Relaxed structures from a DFT study of Re on B's site in BN (P63/mmc)

They can include metastable forms and reference structures, such as a clean host or a free molecule. Learned potentials proposed many of the starting structures, and made any amorphous part.

A periodic cell (B47N48Re, charge +4), relaxed in r2SCAN+rVV10:
96
Lattice="3.7508 -6.4965 6.5286 -7.5016 0 6.5286 -5.001 -8.662 0" pbc="T T T"
N -3.75 -3.589 1.524
N -1.25 -3.613 1.532
B -2.491 -2.894 1.496
B 0.008 -2.914 1.547
N -2.52 -1.457 1.461
B -1.278 -0.807 1.524
B -3.716 -9.481 1.592
B -2.4 -7.204 1.634
N -2.499 -5.777 1.616
B -3.689 -4.986 1.615
B -1.225 -5.049 1.573
N 0 -1.448 1.552
N -6.376 -8.007 1.734
N -3.634 -8.014 1.823
N -5.01 -5.639 1.82
Re -5.03 -7.236 2.681
N -4.998 -7.216 4.777
B -3.748 -12.274 4.893
N -2.499 -11.552 4.906
N -5.001 -11.549 4.904
B -7.516 -10.113 4.92
B -4.999 -10.121 4.936
B -2.485 -10.119 4.92
N -8.754 -9.382 4.906
N -6.251 -9.386 4.93
N -3.748 -9.388 4.941
N -1.246 -9.386 4.909
B -8.771 -7.945 4.916
B -1.232 -7.946 4.92
N -7.505 -7.216 4.939
N 0.004 -7.218 4.894
B -7.515 -5.765 4.945
B 0.003 -5.774 4.893
N -1.25 -5.051 4.909
N 1.249 -5.052 4.895
B -6.256 -3.591 4.928
B -3.752 -3.593 4.937
B -1.251 -3.608 4.908
N -5.002 -2.885 4.915
N -2.501 -2.885 4.913
B -5.009 -1.441 4.897
B -6.303 -7.968 4.972
B -3.694 -7.97 4.979
N -2.493 -7.217 4.953
B -2.487 -5.766 4.955
B -5 -5.71 4.983
N -6.253 -5.048 4.951
N -3.747 -5.048 4.96
B -0.024 -7.222 8.025
N -0.039 -5.777 8.034
B -3.856 -13.693 8.081
N -6.259 -12.27 8.121
N -3.761 -12.267 8.103
B -7.507 -11.552 8.145
B -5.034 -11.531 8.1
B -2.576 -11.473 8.127
N -9.98 -10.132 8.094
N -7.497 -10.109 8.133
N -5.005 -10.1 8.117
N -2.517 -10.073 8.078
B -8.727 -9.399 8.116
B -6.253 -9.378 8.138
B -3.778 -9.355 8.113
B -1.259 -9.361 8.066
N -8.719 -7.949 8.111
N -6.242 -7.94 8.136
N -3.757 -7.927 8.13
N -1.259 -7.935 8.068
B -7.47 -7.214 8.135
B -2.513 -7.209 8.125
N -7.498 -5.777 8.134
N -2.515 -5.776 8.148
B -1.289 -5.044 8.104
N -6.25 -3.614 8.129
B -4.988 -2.92 8.131
B -5.002 -7.208 8.169
N -5.006 -5.773 8.179
B -6.247 -5.056 8.16
B -3.758 -5.056 8.178
N -3.747 -3.619 8.165
B -7.507 -14.437 11.415
N -8.753 -13.716 11.425
N -6.254 -13.716 11.435
B -8.749 -12.276 11.416
B -6.254 -12.273 11.423
N -7.5 -11.552 11.424
N -5.001 -11.55 11.44
B -7.493 -10.111 11.413
B -5.002 -10.104 11.421
N -6.249 -9.385 11.411
N -3.752 -9.382 11.431
B -6.246 -7.942 11.406
B -3.753 -7.937 11.411
N -5.001 -7.218 11.416
N -2.503 -7.218 11.422
B -5.001 -5.774 11.409

A periodic cell (B47N48Re, charge +2, atomic moments summing to 1.9 μB), relaxed in r2SCAN+rVV10:
96
Lattice="3.7508 -6.4965 6.5286 -7.5016 0 6.5286 -5.001 -8.662 0" pbc="T T T"
N -3.75 -3.591 1.496
N -1.25 -3.612 1.542
B -2.497 -2.892 1.492
N -2.518 -1.458 1.485
B -3.72 -9.452 1.632
B -2.43 -7.214 1.635
N -2.5 -5.776 1.622
B -1.238 -5.05 1.577
B -3.715 -5.003 1.606
B 0.004 -2.903 1.573
N -0.001 -1.448 1.613
B -1.277 -0.781 1.596
N -6.374 -8.006 1.78
N -3.632 -8.012 1.814
N -5.007 -5.637 1.798
Re -5.013 -7.224 2.79
B -3.748 -12.275 4.89
N -2.499 -11.552 4.892
N -5.001 -11.549 4.916
B -7.514 -10.112 4.923
B -2.487 -10.117 4.916
N -8.752 -9.383 4.89
N -1.248 -9.385 4.881
B -8.768 -7.944 4.915
B -1.233 -7.946 4.902
N -5 -7.218 4.932
N 0.003 -7.218 4.862
B 0.004 -5.775 4.878
N -1.25 -5.052 4.905
N 1.25 -5.053 4.873
B -6.256 -3.592 4.91
B -3.751 -3.595 4.922
B -1.25 -3.609 4.908
N -5.001 -2.886 4.888
N -2.501 -2.886 4.902
B -5.006 -1.44 4.869
B -5 -10.12 4.972
N -6.253 -9.387 4.981
N -3.748 -9.389 4.979
B -6.298 -7.966 5.042
B -3.703 -7.967 5.039
N -7.506 -7.217 4.978
N -2.494 -7.217 4.972
B -7.515 -5.766 4.965
B -2.488 -5.767 4.965
B -5.002 -5.72 5.042
N -6.255 -5.048 4.977
N -3.748 -5.048 4.98
B -1.257 -9.368 8.05
B -0.017 -7.222 8.042
B -3.827 -13.705 8.145
N -6.258 -12.271 8.126
B -7.505 -11.552 8.132
B -5.022 -11.539 8.133
N -9.981 -10.132 8.088
N -7.497 -10.11 8.126
N -5.006 -10.102 8.123
N -2.518 -10.075 8.068
B -8.735 -9.396 8.106
B -6.253 -9.383 8.129
B -3.77 -9.363 8.1
N -8.721 -7.947 8.091
N -6.244 -7.939 8.112
N -3.759 -7.929 8.099
N -1.26 -7.935 8.056
B -7.48 -7.216 8.112
B -5.003 -7.21 8.136
B -2.509 -7.212 8.099
N -7.5 -5.775 8.12
N -5.007 -5.772 8.133
N -2.514 -5.775 8.114
N -0.036 -5.777 8.058
B -6.252 -5.053 8.135
B -3.757 -5.055 8.139
B -1.279 -5.048 8.097
N -6.251 -3.613 8.123
N -3.748 -3.618 8.132
B -4.992 -2.911 8.113
N -3.761 -12.267 8.165
B -2.549 -11.49 8.156
B -7.506 -14.437 11.39
N -8.752 -13.716 11.393
N -6.253 -13.715 11.413
B -8.749 -12.275 11.397
B -6.255 -12.271 11.407
N -7.501 -11.55 11.394
N -5.001 -11.549 11.429
B -7.496 -10.109 11.384
B -5.002 -10.102 11.396
N -6.25 -9.384 11.373
N -3.751 -9.382 11.396
B -6.247 -7.941 11.373
B -3.752 -7.937 11.377
N -5 -7.217 11.374
N -2.501 -7.218 11.384
B -5 -5.775 11.385

A periodic cell (B47N48Re), relaxed in r2SCAN+rVV10:
96
Lattice="3.7508 -6.4965 6.5286 -7.5016 0 6.5286 -5.001 -8.662 0" pbc="T T T"
N -3.617 -8.017 1.335
B -3.719 -9.422 1.559
B -2.452 -7.227 1.566
N -2.498 -5.774 1.592
B -3.736 -5.011 1.586
N 0 -1.447 1.583
B -1.279 -0.755 1.579
B -1.247 -5.056 1.682
N -1.245 -3.612 1.728
B 0.004 -2.889 1.674
N -3.746 -3.589 1.793
B -2.495 -2.89 1.788
N -2.515 -1.457 1.788
B -3.765 -12.263 4.828
N -2.514 -11.541 4.823
N 1.237 -5.046 4.823
N -5.009 -11.544 4.879
B -7.503 -10.104 4.936
B -5.004 -10.101 4.9
B -2.505 -10.1 4.887
N -8.754 -9.383 4.931
N -6.253 -9.382 4.921
N -3.754 -9.38 4.903
N -1.25 -9.386 4.924
B -8.746 -7.939 4.892
B -6.249 -7.94 4.908
B -3.751 -7.937 4.911
B -1.248 -7.941 4.933
N -7.497 -7.218 4.9
N -5 -7.219 4.907
N -2.498 -7.22 4.928
N 0.002 -7.218 4.927
B -7.495 -5.776 4.89
B -4.998 -5.778 4.913
B -2.502 -5.777 4.929
B -0.007 -5.773 4.895
N -6.247 -5.056 4.908
N -3.75 -5.054 4.931
N -1.254 -5.052 4.92
B -6.248 -3.615 4.911
B -3.75 -3.612 4.94
B -1.255 -3.608 4.915
N -5 -2.892 4.936
N -2.502 -2.886 4.944
B -5 -1.45 4.913
Re -1.25 -13.712 6.775
N -2.637 -14.516 7.85
N -1.25 -12.111 7.852
B -3.8 -13.722 8.078
N -3.755 -12.268 8.081
B -2.518 -11.502 8.083
N -6.252 -12.272 8.202
B -7.499 -11.553 8.21
B -5.003 -11.548 8.174
N -9.98 -10.131 8.242
N -7.492 -10.111 8.226
N -5.001 -10.105 8.213
B -8.737 -9.392 8.236
B -6.247 -9.385 8.223
B -3.761 -9.369 8.244
N -6.243 -7.942 8.23
N -3.755 -7.93 8.236
B -7.484 -7.218 8.24
B -5.001 -7.215 8.215
B -2.505 -7.216 8.247
N -7.497 -5.775 8.221
N -5.003 -5.775 8.194
N -2.511 -5.776 8.216
B -6.25 -5.054 8.208
B -3.754 -5.055 8.197
B -1.269 -5.052 8.23
N -6.249 -3.614 8.207
N -3.745 -3.617 8.204
B -4.992 -2.903 8.222
N -2.515 -10.077 8.268
B -1.254 -9.374 8.295
N -8.719 -7.948 8.251
N -1.258 -7.936 8.296
B -0.01 -7.22 8.289
N -0.032 -5.777 8.258
N -8.753 -13.715 11.117
B -7.486 -14.446 11.348
B -8.753 -12.251 11.333
B -5.019 -5.784 11.333
N -6.239 -13.708 11.362
B -6.239 -12.265 11.361
N -7.49 -11.543 11.359
N -4.994 -11.549 11.399
B -7.498 -10.103 11.427
B -4.997 -10.108 11.421
N -6.247 -9.386 11.446
N -3.748 -9.39 11.417
B -3.75 -7.954 11.376
B -6.252 -7.945 11.43
N -5 -7.232 11.365
N -2.5 -7.233 11.376

A periodic cell (B47N48Re, charge -2), relaxed in r2SCAN+rVV10:
96
Lattice="3.7508 -6.4965 6.5286 -7.5016 0 6.5286 -5.001 -8.662 0" pbc="T T T"
N -6.322 -7.982 1.541
N -5.002 -5.687 1.526
N -3.683 -7.981 1.566
B -2.499 -7.237 1.649
N -2.495 -5.773 1.622
N 0.002 -1.451 1.621
B -3.733 -9.378 1.652
B -1.257 -5.056 1.654
B -3.766 -5.044 1.661
N -1.25 -3.61 1.691
B 0 -2.881 1.655
B -1.264 -0.713 1.665
N -3.748 -3.595 1.798
B -2.503 -2.886 1.769
N -2.51 -1.453 1.795
B -3.764 -12.263 4.814
N -5.017 -11.54 4.843
N -2.527 -11.529 4.818
N 1.218 -5.041 4.812
B -7.506 -10.101 4.912
B -5.008 -10.099 4.872
B -2.511 -10.105 4.862
N -8.75 -9.384 4.911
N -6.255 -9.38 4.904
N -3.759 -9.376 4.88
N -1.251 -9.383 4.9
B -8.745 -7.932 4.861
B -6.246 -7.936 4.883
B -3.753 -7.937 4.892
B -1.248 -7.943 4.91
N -7.49 -7.216 4.87
N -4.998 -7.217 4.919
N -2.5 -7.218 4.916
N -0.002 -7.219 4.899
B -7.494 -5.776 4.852
B -4.998 -5.779 4.893
B -2.503 -5.777 4.907
B -0.006 -5.768 4.865
N -6.244 -5.057 4.884
N -3.75 -5.056 4.917
N -1.262 -5.05 4.886
B -6.248 -3.616 4.873
B -3.751 -3.614 4.915
B -1.258 -3.606 4.883
N -4.997 -2.898 4.902
N -2.505 -2.886 4.922
B -5.004 -1.452 4.881
Re -1.246 -13.718 6.694
N -3.756 -12.268 8.115
B -3.754 -13.733 8.164
N -6.252 -12.273 8.178
B -7.498 -11.553 8.193
B -4.994 -11.555 8.157
B -2.488 -11.537 8.162
N -7.494 -10.11 8.193
N -5.001 -10.104 8.176
B -8.746 -9.388 8.238
B -6.247 -9.386 8.184
B -3.753 -9.376 8.221
N -6.244 -7.942 8.183
N -3.754 -7.933 8.203
B -7.494 -7.22 8.208
B -5 -7.214 8.186
B -2.501 -7.216 8.232
N -7.499 -5.776 8.178
N -5.004 -5.774 8.171
N -2.508 -5.776 8.199
B -6.253 -5.051 8.181
B -3.753 -5.056 8.193
B -1.258 -5.056 8.225
N -6.248 -3.612 8.181
N -3.745 -3.616 8.187
B -4.993 -2.895 8.218
N -9.985 -10.125 8.261
N -2.512 -10.085 8.28
B -1.252 -9.38 8.295
N -8.728 -7.945 8.257
N -1.256 -7.937 8.275
B -0.003 -7.218 8.292
N -0.023 -5.776 8.272
N -8.751 -13.717 11.17
N -6.219 -13.705 11.345
B -6.24 -12.267 11.335
N -7.478 -11.532 11.341
N -4.987 -11.547 11.346
N -5.005 -7.248 11.348
B -7.495 -10.11 11.383
B -4.997 -10.109 11.364
N -6.247 -9.387 11.377
N -3.745 -9.397 11.367
B -3.749 -7.952 11.352
B -6.245 -7.945 11.386
N -2.492 -7.251 11.358
B -7.48 -14.448 11.515
B -8.754 -12.252 11.512
B -5.02 -5.783 11.512

A periodic cell (B47N48Re, charge -2, atomic moments summing to 1.6 μB), relaxed in r2SCAN+rVV10:
96
Lattice="3.7508 -6.4965 6.5286 -7.5016 0 6.5286 -5.001 -8.662 0" pbc="T T T"
B -3.759 -5.03 1.534
N -6.332 -7.988 1.646
N -2.498 -5.771 1.602
N -3.677 -7.983 1.723
B -2.493 -7.236 1.667
B -1.259 -5.056 1.656
N -1.251 -3.611 1.707
B -0.001 -2.881 1.706
N 0 -1.45 1.736
B -3.725 -9.383 1.759
N -3.754 -3.595 1.758
B -2.507 -2.89 1.776
N -2.522 -1.461 1.819
B -1.275 -0.72 1.757
B -3.765 -12.268 4.845
B -8.748 -7.927 4.828
B -7.494 -5.773 4.841
N 1.217 -5.04 4.818
N -5.016 -11.54 4.878
N -2.518 -11.542 4.855
B -7.509 -10.098 4.912
B -5.007 -10.1 4.897
B -2.506 -10.114 4.898
N -8.754 -9.38 4.899
N -6.256 -9.379 4.907
N -3.756 -9.381 4.91
N -1.251 -9.387 4.921
B -6.247 -7.935 4.876
B -3.751 -7.94 4.901
B -1.247 -7.944 4.925
N -7.489 -7.213 4.852
N -4.997 -7.216 4.91
N -2.5 -7.219 4.925
N -0.002 -7.219 4.915
B -4.998 -5.778 4.893
B -2.503 -5.777 4.913
B -0.004 -5.767 4.877
N -6.244 -5.053 4.876
N -3.751 -5.054 4.913
N -1.262 -5.049 4.901
B -6.248 -3.612 4.876
B -3.753 -3.61 4.914
B -1.258 -3.605 4.901
N -4.999 -2.892 4.905
N -2.507 -2.883 4.926
B -5.009 -1.443 4.889
Re -1.215 -13.849 6.743
N -1.246 -12.123 7.75
B -2.494 -11.526 8.025
N -3.753 -12.268 8.079
B -4.991 -11.555 8.14
B -3.759 -13.733 8.162
N -6.251 -12.272 8.164
B -7.496 -11.554 8.18
N -7.491 -10.11 8.182
N -4.999 -10.105 8.162
N -2.51 -10.084 8.234
B -8.741 -9.388 8.232
B -6.245 -9.386 8.171
B -3.752 -9.376 8.21
N -8.722 -7.945 8.229
N -6.243 -7.942 8.173
N -3.755 -7.933 8.209
B -7.491 -7.219 8.19
B -5 -7.214 8.185
B -2.505 -7.214 8.227
N -7.499 -5.775 8.181
N -5.004 -5.774 8.168
N -2.51 -5.775 8.186
N -0.029 -5.776 8.244
B -6.254 -5.052 8.19
B -3.754 -5.055 8.184
B -1.261 -5.055 8.205
N -6.249 -3.612 8.205
N -3.744 -3.616 8.176
B -4.992 -2.897 8.224
N -9.978 -10.13 8.277
B -1.255 -9.376 8.262
N -1.261 -7.934 8.266
B -0.009 -7.217 8.29
N -8.755 -13.716 11.119
N -6.216 -13.699 11.284
B -6.238 -12.268 11.316
N -7.486 -11.542 11.347
N -4.987 -11.544 11.344
B -8.751 -12.288 11.427
B -7.498 -10.116 11.407
B -4.998 -10.106 11.379
N -6.249 -9.387 11.406
N -3.747 -9.393 11.385
B -6.245 -7.942 11.418
B -3.75 -7.948 11.379
N -5.003 -7.239 11.387
N -2.5 -7.24 11.382
B -7.492 -14.415 11.49
B -5.002 -5.757 11.497

A periodic cell (B47N48Re, charge -4), relaxed in r2SCAN+rVV10:
96
Lattice="3.7508 -6.4965 6.5286 -7.5016 0 6.5286 -5.001 -8.662 0" pbc="T T T"
Re -4.54 -6.969 0.908
B -1.282 -5.063 1.633
N -3.765 -3.598 1.593
N -1.265 -3.614 1.608
B -2.525 -2.89 1.61
B -0.012 -2.862 1.626
N -2.525 -1.451 1.632
B -1.266 -0.707 1.601
B -3.756 -9.279 1.743
N -0.008 -1.431 1.695
N -2.528 -5.791 1.833
B -2.528 -7.283 1.879
B -3.819 -5.048 1.88
N -3.579 -8.057 2.569
N -5.019 -5.581 2.552
B -3.766 -7.974 4.184
B -5.025 -5.784 4.174
N -5.027 -7.238 4.543
N -3.762 -9.419 4.7
B -6.227 -7.925 4.712
N -2.498 -7.221 4.686
N -3.745 -5.058 4.672
N -6.274 -5.045 4.67
B -4.999 -10.108 4.815
N -6.26 -9.392 4.813
B -1.277 -7.937 4.818
N -7.507 -7.214 4.787
B -7.499 -5.768 4.759
B -2.519 -5.793 4.773
B -6.258 -3.628 4.781
B -3.754 -3.64 4.786
N -5.004 -2.895 4.793
N -5.01 -11.559 4.941
B -7.504 -10.103 4.878
B -2.529 -10.119 4.888
N -8.757 -9.387 4.926
N -1.26 -9.385 4.855
B -8.756 -7.924 4.912
N -0.003 -7.219 4.925
N -1.255 -5.058 4.936
B -1.257 -3.614 4.926
N -2.507 -2.893 4.893
B -5.015 -1.451 4.943
B -3.745 -12.259 5.039
B -0.005 -5.775 4.969
N 1.245 -5.055 5.046
N -2.519 -11.54 5.105
B 2.495 -5.778 5.139
N -6.247 -0.74 5.087
B -1.247 -12.246 5.482
N -2.543 -14.465 7.951
N -10.007 -10.09 8.048
N -2.492 -10.123 8.045
B -3.734 -9.41 8.042
N -6.252 -7.948 8.044
B -5.004 -7.226 8.043
B -3.739 -13.739 8.145
N -6.25 -12.28 8.144
B -7.499 -11.559 8.099
N -7.493 -10.119 8.073
N -4.996 -10.119 8.094
B -8.75 -9.392 8.073
B -6.243 -9.396 8.066
B -1.261 -9.385 8.082
N -8.742 -7.956 8.107
N -3.758 -7.952 8.052
N -1.272 -7.937 8.093
B -7.516 -7.231 8.068
B -2.517 -7.22 8.085
B -0.018 -7.224 8.149
N -7.519 -5.779 8.098
N -5.016 -5.777 8.081
N -2.52 -5.774 8.126
B -6.269 -5.047 8.083
B -3.767 -5.049 8.091
N -6.262 -3.604 8.109
N -3.761 -3.605 8.08
B -5.014 -2.859 8.07
N -3.74 -12.289 8.232
B -4.974 -11.571 8.159
N -0.022 -5.786 8.193
B -1.258 -5.062 8.172
B -2.42 -11.603 8.28
N -5.007 -11.542 11.365
B -7.511 -10.116 11.439
B -5.004 -10.104 11.378
N -6.253 -9.376 11.385
N -3.755 -9.382 11.399
B -6.259 -12.27 11.486
B -6.253 -7.937 11.456
B -3.732 -7.939 11.525
N -5 -7.22 11.538
N -6.234 -13.705 11.552
N -7.492 -11.533 11.559
N -8.767 -13.724 11.822
B -7.474 -14.44 12.007

A periodic cell (B47N48Re, charge -3, atomic moments summing to 1 μB), relaxed in r2SCAN+rVV10:
96
Lattice="3.7508 -6.4965 6.5286 -7.5016 0 6.5286 -5.001 -8.662 0" pbc="T T T"
Re -4.555 -6.957 0.921
B -1.29 -5.067 1.612
N -3.762 -3.594 1.627
N -1.271 -3.62 1.601
B -2.521 -2.884 1.611
B -0.014 -2.869 1.623
N -2.513 -1.444 1.613
B -1.255 -0.705 1.586
N -0.008 -1.433 1.697
B -3.749 -9.301 1.761
N -2.553 -5.805 1.816
B -2.499 -7.289 1.918
B -3.815 -5.024 1.923
N -3.594 -8.051 2.537
N -5.021 -5.6 2.537
B -3.762 -7.967 4.193
B -5.023 -5.782 4.198
N -5.027 -7.239 4.534
N -3.762 -9.409 4.695
B -6.231 -7.926 4.712
N -2.495 -7.217 4.678
N -6.275 -5.05 4.679
N -3.743 -5.056 4.674
B -4.998 -10.105 4.808
N -6.259 -9.39 4.806
B -1.274 -7.934 4.815
N -7.511 -7.216 4.804
B -7.502 -5.77 4.78
B -2.516 -5.789 4.772
B -6.258 -3.633 4.782
B -3.75 -3.637 4.787
N -5.003 -2.899 4.791
N -5.007 -11.555 4.929
B -7.501 -10.104 4.875
B -2.531 -10.11 4.883
N -8.755 -9.387 4.925
N -1.261 -9.382 4.86
B -8.756 -7.928 4.937
N 0.001 -7.216 4.913
N -1.25 -5.058 4.924
B -1.251 -3.614 4.917
N -2.501 -2.893 4.887
B -5.007 -1.458 4.928
B -3.746 -12.258 5.021
B -0.001 -5.773 4.953
N 1.255 -5.054 5.027
N -2.522 -11.535 5.09
B 2.496 -5.781 5.127
B -1.268 -12.235 5.469
N -2.52 -14.449 7.937
B -3.738 -9.403 8.046
N -6.254 -7.95 8.04
N -3.759 -7.949 8.046
B -5.007 -7.225 8.036
B -3.736 -13.728 8.135
N -6.25 -12.281 8.141
B -7.502 -11.562 8.095
N -10.009 -10.097 8.057
N -7.495 -10.121 8.076
N -4.996 -10.12 8.098
N -2.495 -10.119 8.068
B -8.751 -9.401 8.089
B -6.245 -9.399 8.068
B -1.262 -9.381 8.103
N -8.739 -7.96 8.133
N -1.265 -7.935 8.088
B -7.512 -7.233 8.07
B -2.515 -7.22 8.076
B -0.011 -7.22 8.131
N -7.53 -5.781 8.089
N -5.02 -5.777 8.071
N -2.517 -5.775 8.115
B -6.273 -5.051 8.075
B -3.767 -5.053 8.079
N -6.267 -3.608 8.103
N -3.763 -3.61 8.075
B -5.015 -2.869 8.065
N -3.738 -12.285 8.245
B -4.979 -11.569 8.164
N -0.01 -5.78 8.172
B -1.257 -5.062 8.158
B -2.433 -11.584 8.316
N -5.012 -11.544 11.395
B -5.007 -10.105 11.391
N -6.256 -9.377 11.398
N -3.755 -9.388 11.396
B -6.253 -7.937 11.446
B -6.263 -12.268 11.528
B -7.514 -10.111 11.461
B -3.737 -7.947 11.502
N -4.997 -7.217 11.518
N -6.241 -13.708 11.6
N -7.499 -11.532 11.601
N -2.497 -7.247 11.577
N -8.754 -13.72 11.849
B -7.478 -14.473 11.951

A periodic cell (B47N48Re, charge -1, atomic moments summing to 0.9 μB), relaxed in r2SCAN+rVV10:
96
Lattice="3.7508 -6.4965 6.5286 -7.5016 0 6.5286 -5.001 -8.662 0" pbc="T T T"
N -3.663 -7.995 1.46
B -3.731 -9.396 1.614
B -2.485 -7.232 1.61
N -2.5 -5.772 1.597
B -3.758 -5.028 1.601
N -0.002 -1.452 1.602
B -1.273 -0.73 1.618
B -1.257 -5.055 1.665
N -1.253 -3.611 1.709
B -0.003 -2.886 1.664
N -3.751 -3.594 1.8
B -2.505 -2.886 1.785
N -2.513 -1.454 1.8
B -3.764 -12.262 4.812
N -2.52 -11.536 4.803
N 1.229 -5.043 4.801
N -5.012 -11.542 4.862
B -7.505 -10.103 4.929
B -5.006 -10.1 4.89
B -2.507 -10.103 4.871
N -8.753 -9.383 4.924
N -6.254 -9.381 4.919
N -3.756 -9.378 4.896
N -1.25 -9.384 4.911
B -8.747 -7.936 4.878
B -6.248 -7.938 4.904
B -3.752 -7.938 4.909
B -1.249 -7.942 4.923
N -7.495 -7.217 4.892
N -4.999 -7.217 4.921
N -2.5 -7.218 4.929
N 0 -7.218 4.913
B -7.495 -5.776 4.878
B -4.998 -5.778 4.914
B -2.502 -5.776 4.926
B -0.005 -5.771 4.877
N -6.246 -5.055 4.905
N -3.75 -5.054 4.934
N -1.256 -5.051 4.909
B -6.248 -3.615 4.9
B -3.751 -3.612 4.936
B -1.256 -3.607 4.903
N -4.999 -2.893 4.929
N -2.503 -2.886 4.94
B -5.002 -1.449 4.9
Re -1.234 -13.734 6.71
N -2.601 -14.498 7.93
N -1.252 -12.143 7.889
B -3.773 -13.729 8.099
N -3.757 -12.269 8.076
B -2.501 -11.52 8.091
N -6.254 -12.272 8.182
B -7.501 -11.553 8.196
B -4.999 -11.552 8.156
N -7.497 -10.11 8.21
N -5.004 -10.105 8.192
B -8.746 -9.389 8.243
B -6.251 -9.385 8.204
B -3.758 -9.374 8.234
N -6.247 -7.941 8.208
N -3.757 -7.932 8.221
B -7.494 -7.22 8.226
B -5.003 -7.214 8.198
B -2.505 -7.216 8.237
N -7.503 -5.776 8.198
N -5.008 -5.774 8.174
N -2.511 -5.776 8.198
B -6.256 -5.052 8.19
B -3.756 -5.056 8.185
B -1.264 -5.054 8.22
N -6.252 -3.612 8.191
N -3.748 -3.617 8.185
B -4.996 -2.897 8.218
N -9.987 -10.127 8.258
N -2.516 -10.083 8.273
B -1.256 -9.377 8.298
N -8.73 -7.945 8.261
N -1.259 -7.935 8.288
B -0.007 -7.218 8.293
N -0.027 -5.775 8.261
N -8.752 -13.715 11.089
N -6.23 -13.705 11.342
B -6.239 -12.264 11.344
N -7.484 -11.538 11.338
N -5.002 -7.238 11.346
B -7.488 -14.443 11.384
B -8.754 -12.26 11.383
N -4.99 -11.547 11.377
B -7.498 -10.107 11.405
B -4.998 -10.108 11.398
N -6.248 -9.386 11.418
N -3.747 -9.393 11.399
B -3.75 -7.954 11.362
B -6.249 -7.944 11.41
N -2.498 -7.241 11.358
B -5.013 -5.778 11.378

A periodic cell (B47N48Re, charge +1, atomic moments summing to 0.9 μB), relaxed in r2SCAN+rVV10:
96
Lattice="3.7508 -6.4965 6.5286 -7.5016 0 6.5286 -5.001 -8.662 0" pbc="T T T"
N -3.635 -8.018 1.414
B -3.715 -9.44 1.589
B -2.455 -7.223 1.626
B -3.735 -5.017 1.645
N 0.003 -1.449 1.602
B -1.273 -0.758 1.627
N -2.502 -5.776 1.652
B -1.246 -5.055 1.7
N -1.249 -3.612 1.724
B 0.002 -2.897 1.671
N -3.747 -3.594 1.786
B -2.497 -2.889 1.777
N -2.512 -1.456 1.774
B -3.764 -12.265 4.818
N -2.506 -11.543 4.77
N 1.243 -5.048 4.842
N -5.003 -11.548 4.884
B -7.499 -10.109 4.935
B -5.003 -10.103 4.901
B -2.505 -10.093 4.852
N -8.751 -9.385 4.915
N -6.251 -9.384 4.925
N -3.752 -9.382 4.893
N -1.251 -9.383 4.889
B -8.738 -7.946 4.878
B -6.248 -7.941 4.916
B -3.753 -7.937 4.917
B -1.253 -7.937 4.924
N -7.499 -7.219 4.904
N -5.001 -7.219 4.919
N -2.5 -7.219 4.93
N 0 -7.217 4.927
B -7.498 -5.777 4.896
B -5.001 -5.777 4.926
B -2.504 -5.776 4.939
B -0.011 -5.776 4.906
N -6.252 -5.055 4.914
N -3.752 -5.055 4.941
N -1.253 -5.053 4.932
B -6.249 -3.615 4.907
B -3.749 -3.613 4.943
B -1.254 -3.61 4.925
N -5.001 -2.891 4.927
N -2.5 -2.889 4.948
B -4.992 -1.455 4.886
Re -1.254 -13.707 6.893
N -1.259 -12.133 7.93
N -2.606 -14.496 7.978
B -3.796 -13.712 8.139
N -3.754 -12.263 8.121
B -2.529 -11.493 8.128
N -6.252 -12.271 8.185
B -7.498 -11.551 8.184
B -5.008 -11.541 8.175
N -9.978 -10.138 8.225
N -7.494 -10.111 8.198
N -5.002 -10.101 8.2
B -8.736 -9.394 8.217
B -6.249 -9.382 8.201
B -3.764 -9.363 8.232
N -8.726 -7.947 8.244
N -6.243 -7.94 8.213
N -3.755 -7.928 8.219
B -7.484 -7.219 8.23
B -5.001 -7.213 8.2
B -2.503 -7.217 8.224
N -7.501 -5.777 8.222
N -5.005 -5.773 8.192
N -2.508 -5.776 8.207
B -6.253 -5.055 8.198
B -3.754 -5.06 8.18
B -1.266 -5.05 8.212
N -6.25 -3.614 8.195
N -3.743 -3.622 8.195
B -4.99 -2.911 8.202
N -2.517 -10.073 8.265
B -1.254 -9.372 8.282
N -1.254 -7.936 8.269
B -0.008 -7.219 8.274
N -0.025 -5.774 8.252
B -8.752 -12.223 11.226
B -7.461 -14.461 11.253
N -8.747 -13.711 11.263
N -6.243 -13.714 11.329
B -6.24 -12.266 11.33
N -7.496 -11.543 11.302
N -2.497 -7.228 11.333
B -5.032 -5.793 11.332
N -5 -11.55 11.397
B -7.502 -10.094 11.386
B -5.001 -10.107 11.411
N -6.251 -9.385 11.425
N -3.751 -9.387 11.41
B -3.751 -7.955 11.359
B -6.258 -7.945 11.425
N -5.001 -7.228 11.371
